Tetragonal BaSr3Te4 from first principles

BaSr3Te4 was modelled from BaCa3S4 (P4/mmm) by replacing S by Te, then replacing Ca by Sr.

The geometry is from r2SCAN (our DFT code, 500 eV cutoff) under symmetry constraints. Single-point runs followed with the hybrid HSE06 (our DFT code) and the hybrid PBE0+SOC (our DFT code). Values from PBEsol (VASP) follow a separate relaxation.

Computing times, on virtual CPUs of a shared AMD EPYC server
Method | k-points | One run
r2SCAN (our DFT code) | 8×8×3 | 81 s on 1 CPU
r2SCAN (VASP) | 8×8×3 | not given
PBEsol (VASP) | 8×8×3 | not given
r2SCAN+D4 (VASP) | 8×8×3 | not given
TASK (VASP) | 8×8×3 | not given
PBE0+SOC (our DFT code) | 5×5×2 | 1.9 min on 8 CPUs
HSE06 (our DFT code) | 5×5×2 | 42 s on 2 CPUs
One run is the wall time to compute the 8-atom cell from scratch, at fixed geometry with those k-points, plus any analysis of its bands, orbitals and charges, which differs between methods.

PBE0 is a global hybrid on PBE. PBE0 typically makes a semiconductor's gap 0.5 eV too wide.

The crystal is tetragonal (P4/mmm). Its primitive cell in extended XYZ format, in Å:
8
Lattice="4.8158 0 0 0 4.8158 0 0 0 13.5906" pbc="T T T"
Te 2.408 2.408 0
Te 2.408 2.408 6.795
Te 0 0 3.474
Te 0 0 10.117
Sr 0 0 6.795
Sr 2.408 2.408 3.443
Sr 2.408 2.408 10.148
Ba 0 0 0

Ba has 6 Te at 3.41 to 3.47 Å; Sr has 6 Te at 3.32 to 3.44 Å.

Property | Method and value
Band gap (eV) | r2SCAN gives 2.06, HSE06 gives 2.39, PBEsol gives 1.48, PBE0+SOC gives 2.73
Formation energy (eV/atom) | r2SCAN gives −2.050, PBEsol gives −1.736
Volume per atom (Å³) | r2SCAN gives 39.40, PBEsol gives 37.71
Harmonic-mean electron mass (m_e) | r2SCAN gives 0.378
Harmonic-mean hole mass (m_e) | r2SCAN gives 0.40, PBEsol gives 0.33
Highest TO phonon at Γ (cm⁻¹) | PBEsol gives 132

In r2SCAN the gap is direct; the valence edge is mainly Te p; the conduction edge is mainly Ba d and Sr d.

At 0 K, PBEsol finds no imaginary vibration at the zone centre.